Cu2BiSbS4 (Pmn21)

This crystal was built from CuBiS2 (Pnma) by replacing 50% of the Bi by Sb in an ordered pattern.

The geometry is from PBEsol (our DFT code, 420 eV cutoff) under symmetry constraints. Single-point runs followed with the hybrid HSEsol (VASP). Values from the machine-learned potential PET-OMAD-S follow a separate relaxation.

Computing times, on virtual CPUs of a shared Intel Xeon (Granite Rapids) server
Method | k-points | One run
PBEsol (our DFT code) | 4×7×2 | 3.8 min on 1 CPU
r2SCAN (our DFT code) | 4×7×2 | 92 s on 2 CPUs
HSEsol (VASP) | 2×4×1 | not given
PET-OMAD-S | n/a | under 1 s on 1 CPU
One run is the wall time to compute the 16-atom cell from scratch, at fixed geometry with those k-points, plus any analysis of its bands, orbitals and charges, which differs between methods.

The HSEsol k-mesh misses a band edge, which was reached by a step of 0.13 eV along the PBEsol bands. Spin-orbit coupling is left out of the properties listed below, though the crystal holds Bi. The formation energy's elemental references include the S8 molecule.

Method | Band gap (eV) | Formation energy (eV/atom) | Volume per atom (Å³) | Bulk modulus (GPa)
PBEsol | 0.54 | −0.313 | 20.56 | n/a
HSEsol | 1.35 | n/a | n/a | n/a
PET-OMAD-S | n/a | −0.312 | 20.56 | 57

In PBEsol the gap is indirect; the valence edge is mainly S p and Cu d.

A sample of this composition has been made, with a cell that fits Pnma (Razmara et al., 1997).

At 0 K, PET-OMAD-S finds no imaginary vibration in a supercell of 64 atoms.

The crystal is orthorhombic (Pmn21). Its primitive cell in extended XYZ format, in Å:
16
Lattice="6.0808 0 0 0 3.8184 0 0 0 14.1678" pbc="T T T"
S 0.738 2.864 11.656
S 5.359 0.955 2.563
S 3.762 2.864 9.647
S 2.303 0.955 4.572
S 3.791 0.955 12.761
S 5.33 2.864 5.677
S 0.838 0.955 8.437
S 2.202 2.864 1.353
Cu 4.556 0.955 4.675
Cu 1.533 0.955 2.444
Cu 1.508 2.864 9.528
Cu 4.565 2.864 11.759
Sb 1.38 0.955 13.312
Sb 1.66 2.864 6.228
Bi 4.732 2.864 0.822
Bi 4.39 0.955 7.906